Relaxed structures: CeOCl

Films of CeOCl with (100) faces were cut to different thicknesses. Each has the bulk's composition, and bare surfaces. The in-plane lattice was held at the bulk's, and all atoms relaxed.

CeOCl (P4/nmm), spin-polarized, relaxed in PBEsol (GPAW):
{"group": "P4/nmm", "origin": 2, "cell": {"a": 3.98, "c": 6.817}, "sites": [["Ce", "2c", 0.25, 0.25, 0.8224], ["Cl", "2c", 0.25, 0.25, 0.3692], ["O", "2a", 0.25, 0.75, 0]]}

CeOCl (P4/nmm), spin-polarized, relaxed in PBEsol+U (VASP):
{"group": "P4/nmm", "origin": 2, "cell": {"a": 4.065, "c": 6.803}, "sites": [["Ce", "2c", 0.25, 0.25, 0.8219], ["Cl", "2c", 0.25, 0.25, 0.3713], ["O", "2a", 0.25, 0.75, 0]]}

CeOCl (P4/nmm), spin-polarized, relaxed in MS0 (VASP):
{"group": "P4/nmm", "origin": 2, "cell": {"a": 4.101, "c": 6.815}, "sites": [["Ce", "2c", 0.25, 0.25, 0.8282], ["Cl", "2c", 0.25, 0.25, 0.3701], ["O", "2a", 0.25, 0.75, 0]]}

CeOCl (P4/nmm), spin-polarized, relaxed in r2SCAN (VASP):
{"group": "P4/nmm", "origin": 2, "cell": {"a": 4.055, "c": 6.969}, "sites": [["Ce", "2c", 0.25, 0.25, 0.8273], ["Cl", "2c", 0.25, 0.25, 0.3673], ["O", "2a", 0.25, 0.75, 0]]}

The (100) surface of CeOCl (P4/nmm), 4.0 Å film, spin-polarized, relaxed in PBEsol (GPAW):
6
Lattice="3.9805 0 0 0 6.8156 0 0 0 14.986" pbc="T T F"
Cl 0 2.87 5.92
O 1.99 6.189 6.749
Ce 0 5.353 7.426
Ce 1.99 1.463 7.56
O 0 0.626 8.237
Cl 1.99 3.945 9.066

The (100) surface of CeOCl (P4/nmm), 4.0 Å film, spin-polarized, relaxed in PBEsol+U (VASP):
6
Lattice="4.0651 0 0 0 6.8005 0 0 0 14.986" pbc="T T F"
Cl 0 2.757 5.97
O 2.033 6.229 6.644
Ce 0 5.364 7.282
Ce 2.033 1.436 7.704
O 0 0.572 8.342
Cl 2.033 4.043 9.016

The (100) surface of CeOCl (P4/nmm), 4.0 Å film, spin-polarized, relaxed in MS0 (VASP):
6
Lattice="4.1012 0 0 0 6.815 0 0 0 14.986" pbc="T T F"
Cl 0 2.886 5.87
O 2.051 6.165 6.796
Ce 0 5.368 7.425
Ce 2.051 1.447 7.561
O 0 0.65 8.19
Cl 2.051 3.929 9.116

The (100) surface of CeOCl (P4/nmm), 4.0 Å film, spin-polarized, relaxed in r2SCAN (VASP):
6
Lattice="4.0571 0 0 0 6.8825 0 0 0 14.986" pbc="T T F"
Cl 0 2.87 5.912
O 2.029 6.263 6.734
Ce 0 5.427 7.364
Ce 2.029 1.455 7.622
O 0 0.619 8.252
Cl 2.029 4.012 9.074

The (100) surface of CeOCl (P4/nmm), 6.0 Å film, spin-polarized, relaxed in PBEsol (GPAW):
9
Lattice="3.9805 0 0 0 6.8156 0 0 0 16.9721" pbc="T T F"
Cl 0 2.63 6.484
O 1.99 6.595 6.514
Ce 0 5.612 6.654
O 0 0.092 8.486
Ce 1.99 1.294 8.486
Cl 1.99 4.318 8.486
Ce 0 5.612 10.318
Cl 0 2.63 10.488
O 1.99 6.595 10.458
